Relaxed structures: ScAlN2

The crystal structure of ScAlN2 was changed from R-3m to I41/amd or Pna21. The composition was held, and the atoms and the lattice relaxed within each structure's symmetry.

ScAlN2 (Pna21), relaxed in PBEsol (Quantum ESPRESSO):
{"group": "Pna2_1", "cell": {"a": 5.802, "b": 6.848, "c": 4.796}, "sites": [["Al", "4a", 0.0758, 0.1268, 0.9796], ["N", "4a", 0.0615, 0.1104, 0.3759], ["N", "4a", 0.0975, 0.6392, 0.408], ["Sc", "4a", 0.0921, 0.6247, 0.9584]]}
